Relaxed structures: Pb2HfZrO6

Hydrostatic pressure was applied to Pb2HfZrO6. The atoms and the lattice relaxed at each pressure.

Pb2HfZrO6 (R3m), at 1.5 GPa, relaxed in PBE (VASP):
{"group": "R3m", "cell": {"a": 5.887, "c": 14.649}, "sites": [["Hf", "3a", 0, 0, 0.4895], ["O", "9b", 0.0135, 0.5067, 0.7547], ["O", "9b", 0.0164, 0.5082, 0.2537], ["Pb", "3a", 0, 0, 0.214], ["Pb", "3a", 0, 0, 0.7148], ["Zr", "3a", 0, 0, 0.9887]]}

Pb2HfZrO6 (R3m), at 3 GPa, relaxed in PBE (VASP):
{"group": "R3m", "cell": {"a": 5.869, "c": 14.577}, "sites": [["Hf", "3a", 0, 0, 0.5106], ["O", "9b", 0.1736, 0.3471, 0.579], ["O", "9b", 0.175, 0.35, 0.0799], ["Pb", "3a", 0, 0, 0.2843], ["Pb", "3a", 0, 0, 0.785], ["Zr", "3a", 0, 0, 0.0114]]}

Pb2HfZrO6 (R3m), at 6 GPa, relaxed in PBE (VASP):
{"group": "R3m", "cell": {"a": 5.836, "c": 14.446}, "sites": [["Hf", "3a", 0, 0, 0.5109], ["O", "9b", 0.1739, 0.3477, 0.5795], ["O", "9b", 0.1753, 0.3505, 0.0803], ["Pb", "3a", 0, 0, 0.2825], ["Pb", "3a", 0, 0, 0.7833], ["Zr", "3a", 0, 0, 0.0117]]}
